Crystal record: TmEuHg2Sn (P42/mnm)

The starting structure is that of Tm2Au2Sn (P42/mnm), with the Tm on one of its sites replaced by Eu, and Au replaced by Hg.

Method
VASP relaxed the atoms and the lattice in PBE+U, with PBE PAW potentials (Sn_d, Eu, Tm_3, Hg), a 520 eV cutoff, Gaussian smearing of 0.1 eV, U = 6 eV on Eu f and 3×3×3 k-points along the computed cell's own vectors. The spins are collinear and spin–orbit coupling is left out, so no moment has an orbital part. An atom's moment is the part within a sphere round it, so the atoms' moments needn't add up to the cell's. In a test, a search of spin orders like the one below ended with antiparallel spins for three in four known antiferromagnets, and with parallel ones for seven in eight ferromagnets.

Computing times, on virtual CPUs of a shared server
Method | k-points | Work | Runs | Total CPU time
PBE+U (VASP) | 3×3×3 | 1 cell of 20 atoms, relaxed | 7 | 14 h
A total includes any relaxation, mostly from another method's geometry, and further runs for band edges, spin states, other properties or references, whose cells and meshes can differ.

A machine-learned potential finds that the relaxed structure, once disturbed, distorts and gains about 6 meV per atom or more. The 4f electrons of Tm are frozen in the core, as in Tm³⁺, so no computed moment includes theirs. By Hund's rules the free ion has 7 μB, from spin and orbit together, and a crystal's field can lower that. The PBE+U formation energy is against the pure elements, each relaxed by the same method, and has no fitted corrections. In a test on known compounds, such values lay typically 0.05 eV per atom from measured enthalpies, and over 0.18 in one case of ten. It doesn't show whether the crystal is stable against other compounds.

Structure
The crystal is tetragonal (P42/mnm). Its 20-atom cell in POSCAR format:
TmEuHg2Sn
1.0
8.0916 0 0
0 8.0916 0
0 0 8.4485
Sn Eu Tm Hg
4 4 4 8
Direct
0.5 0 0.25
0 0.5 0.75
0.5 0 0.75
0 0.5 0.25
0.834 0.834 0.5
0.166 0.166 0.5
0.334 0.666 0
0.666 0.334 0
0.6706 0.3294 0.5
0.3294 0.6706 0.5
0.1706 0.1706 0
0.8294 0.8294 0
0.8697 0.1303 0.2396
0.1303 0.8697 0.2396
0.3697 0.3697 0.7396
0.6303 0.6303 0.7396
0.1303 0.8697 0.7604
0.8697 0.1303 0.7604
0.6303 0.6303 0.2604
0.3697 0.3697 0.2604

Spin moments in μB, without the 4f electrons of Tm, in the same order of atoms:
PBE+U: −0.02 −0.02 −0.02 −0.02 6.74 6.74 6.74 6.74 −0.04 −0.04 −0.04 −0.04 0.00 0.00 0.00 0.00 0.00 0.00 0.00 0.00

Results
Property | Method and value
Net spin moment of the 20-atom cell, without the 4f electrons of Tm | PBE+U gives 28.27 μB
Formation energy | PBE+U gives −0.432 eV/atom
Volume | PBE+U gives 27.66 Å³ per atom

In PBE+U the state given has parallel spins, and no gap or one of under 0.1 eV. Its spins started with sizes of 7 μB on Eu. The crystal was first relaxed from a start with parallel spins, and two other patterns of signs were then tried at that geometry. The first state is the one given. The nearest other had antiparallel spins that cancel, and lay 3 meV per atom of Eu above it. So small a difference leaves the true order open. The relaxation kept the symmetry of the atoms and their starting spins. Any distortions of under 0.02 Å were then averaged out.